Relaxed structures: Ba2AlTaO6

In Ba2AlTaO6, one Ta atom in 4 was replaced by Nb, W or Ir. All runs used one cell of 40 atoms, in which the atoms and the lattice relaxed.

Nb substituting for Ta in Ba2AlTaO6 (Fm-3m), 1 in 4, relaxed in r2SCAN:
{"group": "Pm-3m", "cell": {"a": 7.974}, "sites": [["Al", "1a", 0, 0, 0], ["Al", "3c", 0, 0.5, 0.5], ["Ba", "8g", 0.2502, 0.2502, 0.2502], ["Nb", "1b", 0.5, 0.5, 0.5], ["O", "6e", 0, 0, 0.248], ["O", "6f", 0.2475, 0.5, 0.5], ["O", "12h", 0, 0.2521, 0.5], ["Ta", "3d", 0, 0, 0.5]]}

Nb substituting for Ta in Ba2AlTaO6 (Fm-3m), 1 in 4, relaxed in PBEsol:
{"group": "Pm-3m", "cell": {"a": 7.938}, "sites": [["Al", "1a", 0, 0, 0], ["Al", "3c", 0, 0.5, 0.5], ["Ba", "8g", 0.2502, 0.2502, 0.2502], ["Nb", "1b", 0.5, 0.5, 0.5], ["O", "6e", 0, 0, 0.2477], ["O", "6f", 0.2476, 0.5, 0.5], ["O", "12h", 0, 0.2524, 0.5], ["Ta", "3d", 0, 0, 0.5]]}

W substituting for Ta in Ba2AlTaO6 (Fm-3m), 1 in 4, spin-polarized, relaxed in r2SCAN:
{"group": "Pm-3m", "cell": {"a": 7.965}, "sites": [["Al", "1a", 0, 0, 0], ["Al", "3c", 0, 0.5, 0.5], ["Ba", "8g", 0.2507, 0.2507, 0.2507], ["O", "6e", 0, 0, 0.2481], ["O", "6f", 0.2494, 0.5, 0.5], ["O", "12h", 0, 0.2527, 0.5], ["Ta", "3d", 0, 0, 0.5], ["W", "1b", 0.5, 0.5, 0.5]]}

W substituting for Ta in Ba2AlTaO6 (Fm-3m), 1 in 4, spin-polarized, relaxed in PBEsol:
{"group": "Pm-3m", "cell": {"a": 7.928}, "sites": [["Al", "1a", 0, 0, 0], ["Al", "3c", 0, 0.5, 0.5], ["Ba", "8g", 0.2507, 0.2507, 0.2507], ["O", "6e", 0, 0, 0.2478], ["O", "6f", 0.2495, 0.5, 0.5], ["O", "12h", 0, 0.2531, 0.5], ["Ta", "3d", 0, 0, 0.5], ["W", "1b", 0.5, 0.5, 0.5]]}

Ir substituting for Ta in Ba2AlTaO6 (Fm-3m), 1 in 4, spin-polarized, relaxed in r2SCAN:
{"group": "Pm-3m", "cell": {"a": 7.957}, "sites": [["Al", "1a", 0, 0, 0], ["Al", "3c", 0, 0.5, 0.5], ["Ba", "8g", 0.2521, 0.2521, 0.2521], ["Ir", "1b", 0.5, 0.5, 0.5], ["O", "6e", 0, 0, 0.2484], ["O", "6f", 0.2488, 0.5, 0.5], ["O", "12h", 0, 0.2531, 0.5], ["Ta", "3d", 0, 0, 0.5]]}

Ir substituting for Ta in Ba2AlTaO6 (Fm-3m), 1 in 4, spin-polarized, relaxed in PBEsol:
{"group": "Pm-3m", "cell": {"a": 7.92}, "sites": [["Al", "1a", 0, 0, 0], ["Al", "3c", 0, 0.5, 0.5], ["Ba", "8g", 0.2522, 0.2522, 0.2522], ["Ir", "1b", 0.5, 0.5, 0.5], ["O", "6e", 0, 0, 0.2481], ["O", "6f", 0.249, 0.5, 0.5], ["O", "12h", 0, 0.2535, 0.5], ["Ta", "3d", 0, 0, 0.5]]}
